Relaxed structures: Ni10Sn3

In Ni10Sn3, one Sn atom in 6 was replaced by In or Sb. All runs used one cell of 26 atoms, in which the atoms and the lattice relaxed.

Ni10Sn3 (P63/m), relaxed in r2SCAN:
{"group": "P6_3/m", "cell": {"a": 6.999, "c": 7.674}, "sites": [["Ni", "2b", 0, 0, 0], ["Ni", "2c", "1/3", "2/3", 0.25], ["Ni", "4f", "1/3", "2/3", 0.5717], ["Ni", "12i", 0.0262, 0.6731, 0.0824], ["Sn", "6h", 0.0258, 0.7059, 0.75]]}

Ni10Sn3 (P63/m), relaxed in PBEsol:
{"group": "P6_3/m", "cell": {"a": 6.976, "c": 7.652}, "sites": [["Ni", "2b", 0, 0, 0], ["Ni", "2c", "1/3", "2/3", 0.25], ["Ni", "4f", "1/3", "2/3", 0.5728], ["Ni", "12i", 0.0271, 0.6728, 0.0822], ["Sn", "6h", 0.0262, 0.7077, 0.75]]}

Ni10Sn3 (P63/m), relaxed in HSE06:
{"group": "P6_3/m", "cell": {"a": 7.008, "c": 7.635}, "sites": [["Ni", "2b", 0, 0, 0], ["Ni", "2c", "1/3", "2/3", 0.25], ["Ni", "4f", "1/3", "2/3", 0.5739], ["Ni", "12i", 0.0239, 0.6733, 0.083], ["Sn", "6h", 0.0239, 0.7034, 0.75]]}

Ni10Sn3 (P63/m), relaxed in HSE03:
{"group": "P6_3/m", "cell": {"a": 7.015, "c": 7.643}, "sites": [["Ni", "2b", 0, 0, 0], ["Ni", "2c", "1/3", "2/3", 0.25], ["Ni", "4f", "1/3", "2/3", 0.5736], ["Ni", "12i", 0.0241, 0.6734, 0.083], ["Sn", "6h", 0.0241, 0.7034, 0.75]]}

In substituting for Sn in Ni10Sn3 (P63/m), 1 in 6, relaxed in r2SCAN:
26
Lattice="7.0027 0.0136 0 -3.4895 6.046 0 0 0 7.6848" pbc="T T T"
Ni 0.002 4.026 0.525
Ni 2.374 0.164 0.604
Ni 5.673 1.986 0.614
Ni 2.459 3.929 0.604
Sn 0.94 1.938 1.893
Ni 3.498 2.028 1.893
Sn -2.287 4.272 1.893
Sn 1.351 5.897 1.893
Ni 2.374 0.164 3.182
Ni 5.673 1.986 3.172
Ni 2.459 3.929 3.182
Ni 0.002 4.026 3.261
Ni -0.003 0.009 3.839
Ni 3.511 2.025 4.355
Ni 1.074 2.154 4.443
Ni -2.156 4.065 4.448
Ni 1.115 5.881 4.437
Sn 2.149 0.169 5.735
In 5.806 1.766 5.735
Ni 0.016 4.036 5.735
Sn 2.586 4.132 5.735
Ni 1.074 2.154 7.028
Ni -2.156 4.065 7.023
Ni 1.115 5.881 7.033
Ni 3.511 2.025 7.115
Ni -0.003 0.009 7.632

In substituting for Sn in Ni10Sn3 (P63/m), 1 in 6, relaxed in PBEsol:
26
Lattice="6.9807 0.0134 0 -3.4787 6.0266 0 0 0 7.6613" pbc="T T T"
Ni 0.003 4.014 0.532
Ni 2.372 0.169 0.6
Ni 5.648 1.982 0.61
Ni 2.453 3.909 0.6
Sn 0.928 1.923 1.887
Ni 3.486 2.021 1.887
Sn -2.283 4.269 1.887
Sn 1.359 5.876 1.887
Ni 2.372 0.169 3.174
Ni 5.648 1.982 3.164
Ni 2.453 3.909 3.174
Ni 0.003 4.014 3.243
Ni -0.003 0.008 3.824
Ni 3.5 2.018 4.352
Ni 1.067 2.152 4.428
Ni -2.143 4.051 4.433
Ni 1.109 5.858 4.423
Sn 2.131 0.17 5.718
In 5.79 1.752 5.718
Ni 0.016 4.023 5.718
Sn 2.584 4.125 5.718
Ni 1.067 2.152 7.008
Ni -2.143 4.051 7.003
Ni 1.109 5.858 7.013
Ni 3.5 2.018 7.083
Ni -0.003 0.008 7.612

In substituting for Sn in Ni10Sn3 (P63/m), 1 in 6, relaxed in HSE06:
26
Lattice="7.0166 0.017 0 -3.4936 6.0601 0 0 0 7.6374" pbc="T T T"
Ni 0.005 4.036 0.541
Ni 2.366 0.151 0.606
Ni 5.703 1.99 0.618
Ni 2.461 3.959 0.606
Sn 0.959 1.951 1.881
Ni 3.505 2.035 1.881
Sn -2.293 4.266 1.881
Sn 1.341 5.923 1.881
Ni 5.703 1.99 3.144
Ni 2.366 0.151 3.157
Ni 0.005 4.036 3.221
Ni 2.461 3.959 3.157
Ni -0.004 0.009 3.836
Ni 3.518 2.032 4.341
Ni 1.089 2.147 4.422
Ni -2.175 4.075 4.426
Ni 1.126 5.909 4.415
Sn 2.167 0.158 5.7
In 5.821 1.789 5.7
Ni 0.02 4.051 5.7
Sn 2.578 4.136 5.7
Ni 1.089 2.147 6.978
Ni -2.175 4.075 6.974
Ni 1.126 5.909 6.985
Ni 3.518 2.032 7.058
Ni -0.004 0.009 7.564

In substituting for Sn in Ni10Sn3 (P63/m), 1 in 6, relaxed in HSE03:
26
Lattice="7.0232 0.0169 0 -3.497 6.0655 0 0 0 7.6472" pbc="T T T"
Ni 0.005 4.039 0.54
Ni 2.37 0.152 0.606
Ni 5.706 1.992 0.619
Ni 2.463 3.961 0.607
Sn 0.959 1.952 1.884
Ni 3.508 2.037 1.884
Sn -2.295 4.271 1.884
Sn 1.344 5.928 1.884
Ni 5.706 1.992 3.149
Ni 2.37 0.152 3.161
Ni 0.005 4.039 3.228
Ni 2.463 3.961 3.161
Ni -0.004 0.009 3.833
Ni 3.521 2.033 4.346
Ni 1.088 2.149 4.427
Ni -2.176 4.08 4.431
Ni 1.128 5.913 4.42
Sn 2.168 0.16 5.707
In 5.826 1.789 5.707
Ni 0.02 4.053 5.707
Sn 2.581 4.14 5.707
Ni 1.088 2.149 6.988
Ni -2.176 4.08 6.983
Ni 1.128 5.913 6.994
Ni 3.521 2.033 7.069
Ni -0.004 0.009 7.581

Sb substituting for Sn in Ni10Sn3 (P63/m), 1 in 6, relaxed in r2SCAN:
26
Lattice="6.9959 -0.0205 0 -3.5157 6.0818 0 0 0 7.6671" pbc="T T T"
Ni -3.504 6.065 0.1
Ni -0.004 4.057 0.515
Ni 2.404 0.151 0.605
Ni 5.661 1.979 0.596
Ni 2.426 3.894 0.604
Sn 0.936 1.939 1.889
Ni 3.498 2.008 1.889
Sn -2.291 4.284 1.889
Sn 1.344 5.908 1.889
Ni 2.404 0.151 3.172
Ni 5.661 1.979 3.182
Ni 2.426 3.894 3.173
Ni -0.004 4.057 3.262
Ni -3.504 6.065 3.677
Ni 3.479 2.013 4.368
Ni 1.012 2.115 4.445
Ni -2.197 4.112 4.435
Ni 1.139 5.926 4.444
Sn 2.148 0.145 5.722
Sb 5.75 1.82 5.722
Ni -0.018 4.055 5.722
Sn 2.531 4.113 5.722
Ni 1.012 2.115 7
Ni -2.197 4.112 7.009
Ni 1.139 5.926 7
Ni 3.479 2.013 7.077

Sb substituting for Sn in Ni10Sn3 (P63/m), 1 in 6, relaxed in PBEsol:
26
Lattice="6.9714 -0.0203 0 -3.5032 6.0612 0 0 0 7.6458" pbc="T T T"
Ni -3.493 6.045 0.091
Ni -0.005 4.043 0.521
Ni 2.398 0.156 0.601
Ni 5.635 1.973 0.592
Ni 2.42 3.876 0.601
Sn 0.926 1.926 1.883
Ni 3.487 2.002 1.883
Sn -2.286 4.28 1.883
Sn 1.349 5.885 1.883
Ni 2.398 0.156 3.165
Ni 5.635 1.973 3.175
Ni 2.42 3.876 3.166
Ni -0.005 4.043 3.245
Ni -3.493 6.045 3.676
Ni 3.468 2.007 4.363
Ni 1.008 2.116 4.43
Ni -2.181 4.095 4.421
Ni 1.128 5.901 4.43
Sn 2.126 0.147 5.706
Sb 5.736 1.798 5.706
Ni -0.017 4.041 5.706
Sn 2.533 4.111 5.706
Ni 3.468 2.007 7.049
Ni 1.008 2.116 6.983
Ni -2.181 4.095 6.991
Ni 1.128 5.901 6.982

Sb substituting for Sn in Ni10Sn3 (P63/m), 1 in 6, relaxed in HSE06:
26
Lattice="7.0038 -0.0228 0 -3.5217 6.0859 0 0 0 7.6303" pbc="T T T"
Ni -3.509 6.067 0.14
Ni -0.006 4.06 0.527
Ni 2.402 0.138 0.607
Ni 5.682 1.98 0.599
Ni 2.417 3.905 0.606
Sn 0.952 1.943 1.88
Ni 3.5 2.009 1.88
Sn -2.3 4.276 1.88
Sn 1.332 5.918 1.88
Ni 2.402 0.138 3.152
Ni 5.682 1.98 3.16
Ni 2.417 3.905 3.153
Ni -0.006 4.06 3.232
Ni -3.509 6.067 3.619
Ni 3.483 2.013 4.371
Ni 1.011 2.095 4.427
Ni -2.217 4.118 4.417
Ni 1.157 5.945 4.426
Sn 2.159 0.133 5.695
Sb 5.759 1.842 5.695
Ni -0.018 4.057 5.695
Sn 2.518 4.111 5.695
Ni 3.483 2.013 7.018
Ni 1.011 2.095 6.962
Ni -2.217 4.118 6.972
Ni 1.157 5.945 6.963

Sb substituting for Sn in Ni10Sn3 (P63/m), 1 in 6, relaxed in HSE03:
26
Lattice="7.0112 -0.0231 0 -3.5256 6.093 0 0 0 7.6378" pbc="T T T"
Ni -3.513 6.075 0.13
Ni -0.006 4.064 0.525
Ni 2.403 0.139 0.608
Ni 5.688 1.98 0.599
Ni 2.421 3.91 0.606
Sn 0.952 1.946 1.881
Ni 3.504 2.011 1.881
Sn -2.301 4.28 1.881
Sn 1.333 5.924 1.881
Ni 2.403 0.139 3.155
Ni 5.688 1.98 3.164
Ni 2.421 3.91 3.156
Ni -0.006 4.064 3.237
Ni -3.513 6.075 3.632
Ni 3.486 2.015 4.372
Ni 1.013 2.099 4.432
Ni -2.218 4.122 4.422
Ni 1.156 5.951 4.431
Sn 2.161 0.134 5.7
Sb 5.765 1.843 5.7
Ni -0.018 4.062 5.7
Sn 2.522 4.116 5.7
Ni 3.486 2.015 7.028
Ni 1.013 2.099 6.969
Ni -2.218 4.122 6.979
Ni 1.156 5.951 6.969
